Relaxed structures: CrTaSe4

In CrTaSe4, one Ta atom in 4 was replaced by V, Zr or Mo. All runs used one cell of 24 atoms, in which the atoms and the lattice relaxed.

V substituting for Ta in CrTaSe4 (P-6m2), 1 in 4, spin-polarized, relaxed in rev-vdW-DF2 (VASP) (doubtful):
{"group": "P-6m2", "cell": {"a": 6.637, "c": 12.729}, "sites": [["Cr", "1f", "2/3", "1/3", 0.5], ["Cr", "3k", 0.1668, 0.3336, 0.5], ["Se", "2g", 0, 0, 0.3794], ["Se", "2i", "2/3", "1/3", 0.133], ["Se", "6n", 0, 0.5, 0.3791], ["Se", "6n", 0.1623, 0.3245, 0.1336], ["Ta", "3j", 0.0074, 0.5037, 0], ["V", "1a", 0, 0, 0]]}

Zr substituting for Ta in CrTaSe4 (P-6m2), 1 in 4, relaxed in rev-vdW-DF2 (VASP) (doubtful):
{"group": "P-6m2", "cell": {"a": 6.726, "c": 12.75}, "sites": [["Cr", "1f", "2/3", "1/3", 0.5], ["Cr", "3k", 0.1667, 0.3333, 0.5], ["Se", "2g", 0, 0, 0.3803], ["Se", "2i", "2/3", "1/3", 0.1287], ["Se", "6n", 0.1695, 0.3389, 0.1385], ["Se", "6n", 0.5001, 0.0002, 0.3802], ["Ta", "3j", 0.015, 0.5075, 0], ["Zr", "1a", 0, 0, 0]]}

Mo substituting for Ta in CrTaSe4 (P-6m2), 1 in 4, relaxed in rev-vdW-DF2 (VASP) (doubtful):
{"group": "P-6m2", "cell": {"a": 6.634, "c": 12.715}, "sites": [["Cr", "1f", "2/3", "1/3", 0.5], ["Cr", "3k", 0.1667, 0.3334, 0.5], ["Mo", "1a", 0, 0, 0], ["Se", "2g", 0, 0, 0.3792], ["Se", "2i", "2/3", "1/3", 0.139], ["Se", "6n", 0.1657, 0.3313, 0.1335], ["Se", "6n", 0.5, 0, 0.3791], ["Ta", "3j", 0.5036, 0.0072, 0]]}
